Relaxed structures: Al3B3N5P

One point defect at a time was put into Al3B3N5P: Al-on-B antisite (next to 3 N); Al vacancy (site 2 of 3). The perfect cell has 36 atoms. Its lattice was held, and the atoms relaxed.

Al3B3N5P (Cm), relaxed in HSE06+D3 (VASP):
{"group": "Cm", "cell": {"a": 14.069, "b": 2.94, "c": 7.019, "beta": 119.19}, "sites": [["Al", "2a", 0.0973, 0, 0.103], ["Al", "2a", 0.3157, 0.5, 0.2524], ["Al", "2a", 0.481, 0, 0.6785], ["B", "2a", 0.2212, 0, 0.7187], ["B", "2a", 0.3987, 0.5, 0.9292], ["B", "2a", 0.491, 0, 0.3071], ["N", "2a", 0.1768, 0.5, 0.159], ["N", "2a", 0.3319, 0, 0.8709], ["N", "2a", 0.3993, 0, 0.3703], ["N", "2a", 0.4711, 0.5, 0.8178], ["N", "2a", 0.4849, 0.5, 0.1863], ["P", "2a", 0.131, 0.5, 0.6067]]}

Al3B3N5P (Cm), relaxed in rev-vdW-DF2 (VASP):
{"group": "Cm", "cell": {"a": 14.247, "b": 2.963, "c": 7.063, "beta": 119.59}, "sites": [["Al", "2a", 0.0975, 0, 0.1053], ["Al", "2a", 0.3152, 0.5, 0.2522], ["Al", "2a", 0.481, 0, 0.678], ["B", "2a", 0.2209, 0, 0.7179], ["B", "2a", 0.3989, 0.5, 0.9282], ["B", "2a", 0.4912, 0, 0.3072], ["N", "2a", 0.1769, 0.5, 0.1625], ["N", "2a", 0.332, 0, 0.8685], ["N", "2a", 0.3994, 0, 0.3676], ["N", "2a", 0.471, 0.5, 0.8175], ["N", "2a", 0.4854, 0.5, 0.1862], ["P", "2a", 0.1307, 0.5, 0.6089]]}

Al3B3N5P (Cm), relaxed in r2SCAN+D3(BJ) (VASP):
{"group": "Cm", "cell": {"a": 14.032, "b": 2.95, "c": 7.015, "beta": 118.86}, "sites": [["Al", "2a", 0.0973, 0, 0.1017], ["Al", "2a", 0.3158, 0.5, 0.2524], ["Al", "2a", 0.4805, 0, 0.6775], ["B", "2a", 0.221, 0, 0.7181], ["B", "2a", 0.3989, 0.5, 0.9298], ["B", "2a", 0.4914, 0, 0.3089], ["N", "2a", 0.1765, 0.5, 0.1573], ["N", "2a", 0.3317, 0, 0.8719], ["N", "2a", 0.3987, 0, 0.3711], ["N", "2a", 0.4716, 0.5, 0.8176], ["N", "2a", 0.4852, 0.5, 0.187], ["P", "2a", 0.1314, 0.5, 0.6067]]}
